Bi2CSe (Cm)

This crystal was derived from Bi2CTe (Cm; itself made from BiSb by substitution) by replacing Te by Se.

Method
We optimised the atoms and lattice with plane-wave PBE in VASP, keeping the symmetry.

Computing times, on virtual CPUs of a shared server
Method | k-points | One run
PBE (VASP) | 10×10×5 | not given
r2SCAN (GPAW) | 10×10×5 | 3.4 min on 8 CPUs
One run is the wall time to compute the 4-atom cell from scratch, at fixed geometry with those k-points, plus any analysis of its bands, orbitals and charges, which differs between methods.

The density of states is a broadened average over interpolated bands, and can be 20% or more from the value at the Fermi level itself. The formation energy's elemental references include diamond-cubic C. A review of the runs doubts the volume per atom and formation energy from SevenNet-l3i5, as this method may have relaxed the cell to another structure than the given one.

Structure
{"space_group": "Cm (No. 8)", "abc_angstrom": [7.07, 3.859, 7.203], "angles": [90, 108.66, 90], "sites": [["C", "2a", 0.1576, 0, 0.3736], ["Se", "2a", 0.6429, 0, 0.8765], ["Bi", "2a", 0.3734, 0, 0.175], ["Bi", "2a", 0.826, 0, 0.5749]]}

Properties
Property | PBE
Formation energy (eV/atom) | 0.637
Volume per atom (Å³) | 23.27
Density of states at E_F (states/eV per atom) | 0.11

It has no band gap in PBE, and the states at the Fermi level are mainly Bi p and C p.

Stability
The machine-learned potential SevenNet-l3i5 relaxes the crystal into a higher symmetry, or very nearly so. In PBE it is unstable against its elements.